Orthorhombic LuFeB3C from first principles

The starting structure is that of DyFeB4 (Pbam), with the B on one of its sites replaced by C, and Dy replaced by Lu.

Method
VASP relaxed the atoms and the lattice in PBE, with PBE PAW potentials (B, C, Fe_pv, Lu_3), a 520 eV cutoff, Gaussian smearing of 0.1 eV and 5×3×8 k-points along the computed cell's own vectors. The spins are collinear and spin–orbit coupling is left out, so no moment has an orbital part. An atom's moment is the part within a sphere round it, so the atoms' moments needn't add up to the cell's.

Computing times, on virtual CPUs of a shared Intel Xeon server
Method | k-points | Work | Runs | Total CPU time
PBE (VASP) | 5×3×8 | 1 cell of 24 atoms, relaxed | 5 | 3.3 h
A total includes any relaxation, mostly from another method's geometry, and further runs for band edges, spin states, other properties or references, whose cells and meshes can differ.

The PBE formation energy is against the pure elements, each relaxed by the same method, and has no fitted corrections. In a test on known compounds, such values lay typically 0.05 eV per atom from measured enthalpies, and over 0.18 in one case of ten. It doesn't show whether the crystal is stable against other compounds.

Results
Property | Method and value
Net spin moment of the 24-atom cell | PBE gives 0.00 μB
Formation energy | PBE gives −0.475 eV/atom
Volume | PBE gives 8.76 Å³ per atom

In PBE the state given has no atom with a moment of 0.1 μB or more, and no gap or one of under 0.1 eV. Its spins started with sizes of 3 μB on Fe. The crystal was first relaxed from a start with parallel spins, and two other patterns of signs were then tried at that geometry. Both ended with much the same moments as the first. An order that wasn't tried may lie lower. The relaxation kept the symmetry of the atoms and their starting spins. Any distortions of under 0.02 Å were then averaged out.

Structure
The crystal is orthorhombic, Pbam (No. 55), with a = 5.699 Å, b = 10.873 Å, c = 3.393 Å. These and the sites are of the conventional cell, and the computed one has 24 atoms.

Element | Site | Position | Spin moment in PBE (μB)
B | 4h | 0.2799, 0.3113, 1/2 | 0.00
B | 4h | 0.3585, 0.4697, 1/2 | 0.00
B | 4h | 0.3919, 0.0517, 1/2 | 0.00
C | 4h | 0.4736, 0.1948, 1/2 | 0.00
Fe | 4g | 0.1376, 0.4062, 0 | 0.00
Lu | 4g | 0.1235, 0.1490, 0 | 0.00